MgCd2ZnS4 (P-42m)

MgCd2ZnS4 was derived from Mg3ZnS4 (P-43m) by replacing 66.7% of the Mg by Cd in an ordered pattern.

The geometry is from r2SCAN (our DFT code, 500 eV cutoff) under symmetry constraints. Single-point runs followed with the hybrid HSE06 (VASP). Values from PBEsol (VASP) and the machine-learned potential PET-OMat-S+D3(BJ) follow a separate relaxation.

Computing times, on virtual CPUs of a shared AMD EPYC server
Method | k-points | One run
r2SCAN (our DFT code) | 5×5×5 | 35 s on 1 CPU
PBEsol (VASP) | 5×5×5 | not given
TASK (VASP) | 5×5×5 | not given
PBE0-1/3 (VASP) | 3×3×3 | not given
HSE06 (VASP) | 3×3×3 | not given
PET-OMat-S+D3(BJ) | n/a | under 1 s on 1 CPU
One run is the wall time to compute the 8-atom cell from scratch, at fixed geometry with those k-points, plus any analysis of its bands, orbitals and charges, which differs between methods.

The formation energy's elemental references include the S8 molecule.

The crystal is tetragonal, P-42m (No. 111), with a = 5.694 Å, c = 5.710 Å. Its sites are Cd 2f (0, 1/2, 1/2); Mg 1d (1/2, 1/2, 0); S 4n (0.243, 0.243, 0.230); Zn 1a (0, 0, 0). Mg has 4 S at 2.45 Å; Zn has 4 S at 2.36 Å; Cd has 4 S at 2.54 Å.

Property | Method and value
Band gap (eV) | r2SCAN gives 2.28, HSE06 gives 2.86, PBEsol gives 1.70
Formation energy (eV/atom) | r2SCAN gives −1.066, PBEsol gives −0.857, PET-OMat-S+D3(BJ) gives −0.925
Volume per atom (Å³) | r2SCAN gives 23.14, PBEsol gives 22.73, PET-OMat-S+D3(BJ) gives 22.91
Mean static permittivity | r2SCAN gives 8.2, PBEsol gives 8.7
Bulk modulus (GPa) | PBEsol gives 65, PET-OMat-S+D3(BJ) gives 62
Harmonic-mean electron mass (m_e) | r2SCAN gives 0.202, PBEsol gives 0.170

In r2SCAN the gap is direct; the valence edge is mainly S p; the conduction edge is mainly Cd s and S s. PBE0-1/3 typically makes a semiconductor's gap 1.1 eV too wide. The hybrid PBE0-1/3 in the program VASP disagrees on the band gap, giving 4.10 eV.

At 0 K, r2SCAN finds no imaginary vibration at the zone centre.